Crystal record: TlBiTe (Pnma)

This crystal was derived from InBiTe (Pnma) by replacing In by Tl.

The geometry is from PBEsol (VASP, 450 eV cutoff) under symmetry constraints. Values from the machine-learned potential PET-OMat-S follow a separate relaxation.

Computing times, on virtual CPUs of a shared Intel Xeon server
Method | k-points | One run
PBEsol (VASP) | 2×5×5 | not given
r2SCAN (GPAW) | 2×5×5 | 30 min on 8 CPUs
TASK (GPAW) | 2×5×5 | 16 min on 6 CPUs
HSE06 (VASP) | 1×3×3 | not given
PET-OMat-S | n/a | under 1 s on 1 CPU
One run is the wall time to compute the 12-atom cell from scratch, at fixed geometry with those k-points, plus any analysis of its bands, orbitals and charges, which differs between methods.

An atom moved by 1.6 Å as the cell relaxed, so its bonds may not be those that it was built with. The cell's proportions changed by 32% as it relaxed.

Property | Method and value
Formation energy (eV/atom) | PBEsol gives −0.084, PET-OMat-S gives −0.150
Volume per atom (Å³) | PBEsol gives 33.83, PET-OMat-S gives 37.77

It has no band gap in PBEsol.

At 0 K, PET-OMat-S finds a vibration that is very soft or unstable.

The crystal is orthorhombic (Pnma). Its primitive cell in fractional coordinates:
a, b, c = 19.708, 4.488, 4.589 Å; α, β, γ = 90°, 90°, 90°
Tl 0.1915 0.25 0.1751
Tl 0.8085 0.75 0.8249
Tl 0.3085 0.75 0.6751
Tl 0.6915 0.25 0.3249
Te 0.3598 0.25 0.167
Te 0.6402 0.75 0.833
Te 0.1402 0.75 0.667
Te 0.8598 0.25 0.333
Bi 0.0064 0.25 0.2247
Bi 0.9936 0.75 0.7753
Bi 0.4936 0.75 0.7247
Bi 0.5064 0.25 0.2753